Relaxed structures: ZrO2

Biaxial strain was applied to ZrO2 in the (110) plane. Positive strain is tensile. The atoms and the rest of the lattice relaxed, so that the only stress is the imposed one.

ZrO2 (P42/nmc), -1.2% biaxial strain in the (110) plane, relaxed in PBE (VASP):
{"group": "Ccce", "origin": 2, "cell": {"a": 5.062, "b": 5.148, "c": 5.217}, "sites": [["O", "8h", 0.25, 0, 0.0518], ["Zr", "4b", 0, 0.25, 0.75]]}

ZrO2 (P42/nmc), -2.4% biaxial strain in the (110) plane, relaxed in PBE (VASP):
{"group": "Ccce", "origin": 2, "cell": {"a": 5.0, "b": 5.174, "c": 5.154}, "sites": [["O", "8h", 0.25, 0, 0.0476], ["Zr", "4b", 0, 0.25, 0.75]]}

ZrO2 (P42/nmc), -3.6% biaxial strain in the (110) plane, relaxed in PBE (VASP):
{"group": "Ccce", "origin": 2, "cell": {"a": 4.939, "b": 5.199, "c": 5.09}, "sites": [["O", "8h", 0.25, 0, 0.043], ["Zr", "4b", 0, 0.25, 0.75]]}

ZrO2 (P42/nmc), -3.6% biaxial strain in the (110) plane, other dimensions held, relaxed in PBE (VASP):
{"group": "Ccce", "origin": 2, "cell": {"a": 4.939, "b": 5.123, "c": 5.09}, "sites": [["O", "8h", 0.25, 0, 0.0401], ["Zr", "4b", 0, 0.25, 0.75]]}
